Crystal record: TiNi3 (P21/m)

TiNi3 was modelled from TaNi3 (P21/m) by replacing Ta by Ti.

How was it computed?
r2SCAN: meta-GGA DFT (VASP), gave the structure
PBEsol: plane-wave DFT (VASP), relaxed for itself
MACE-MPA-0: machine-learned potential, relaxed for itself

Computing times, on virtual CPUs of a shared AMD EPYC server
Method | k-points | One run
r2SCAN (VASP) | 8×7×4 | 4 min on 16 CPUs
PBEsol (VASP) | 8×7×4 | 2.7 min on 8 CPUs
MACE-MPA-0 | n/a | under 1 s on 1 CPU
One run is the wall time to compute the 16-atom cell from scratch, at fixed geometry with those k-points, plus any analysis of its bands, orbitals and charges, which differs between methods.

The properties listed below are for a state with no moment on Ni. The density of states is a broadened average over interpolated bands, and can be 20% or more from the value at the Fermi level itself.

Where are the atoms?
The crystal is monoclinic (P21/m). Its primitive cell in fractional coordinates:
a, b, c = 4.436, 5.049, 8.349 Å; α, β, γ = 90°, 100.63°, 90°
Ni 0.7063 0.25 0.1271
Ni 0.2937 0.75 0.8729
Ni 0.8572 0.25 0.6234
Ni 0.1428 0.75 0.3766
Ni 0.2051 0.0007 0.1236
Ni 0.7949 0.9993 0.8764
Ni 0.7949 0.5007 0.8764
Ni 0.2051 0.4993 0.1236
Ni 0.3834 0.504 0.6262
Ni 0.6166 0.496 0.3738
Ni 0.6166 0.004 0.3738
Ni 0.3834 0.996 0.6262
Ti 0.115 0.25 0.3784
Ti 0.885 0.75 0.6216
Ti 0.2913 0.25 0.8716
Ti 0.7087 0.75 0.1284

What does the calculation predict?
Property | r2SCAN | PBEsol | MACE-MPA-0
Formation energy (eV/atom) | −0.405 | −0.450 | −0.415
Volume per atom (Å³) | 11.49 | 11.32 | 11.92
Bulk modulus (GPa) | n/a | n/a | 169
Density of states within 0.4 eV of E_F (states/eV per atom) | 0.85 | 0.89 | n/a

It has no band gap in r2SCAN, and the states at the Fermi level are mainly Ni d.

What is known of its stability?
At 0 K, MACE-MPA-0 finds no imaginary vibration in a supercell of 64 atoms.